Relaxed structures: MnSe2

In MnSe2, the spins of the Mn atoms were started parallel, alternating in sign from one plane of Mn to the next, or absent. The atoms, the lattice and the sizes of the moments relaxed in each state.

MnSe2 (Pa-3), spins ferromagnetic, relaxed in PBE (GPAW):
{"group": "Pa-3", "cell": {"a": 5.894}, "sites": [["Mn", "4a", 0, 0, 0], ["Se", "8c", 0.1266, 0.6266, 0.8734]]}

MnSe2 (started in Pa-3), spins alternating (001) planes, relaxed in PBE (GPAW):
{"group": "Pbca", "cell": {"a": 5.934, "b": 5.952, "c": 5.967}, "sites": [["Mn", "4a", 0, 0, 0], ["Se", "8c", 0.1297, 0.6301, 0.1299]]}

MnSe2 (started in Pa-3), spins alternating (111) planes, relaxed in PBE (GPAW):
{"group": "R-3", "cell": {"a": 8.377, "c": 10.291}, "sites": [["Mn", "3a", 0, 0, 0], ["Mn", "9e", 0, 0.5, 0], ["Se", "6c", 0, 0, 0.3728], ["Se", "18f", 0.0036, 0.2515, 0.1242]]}

MnSe2 (Pa-3), no spin, relaxed in PBE (GPAW):
{"group": "Pa-3", "cell": {"a": 5.864}, "sites": [["Mn", "4a", 0, 0, 0], ["Se", "8c", 0.1287, 0.6287, 0.8713]]}
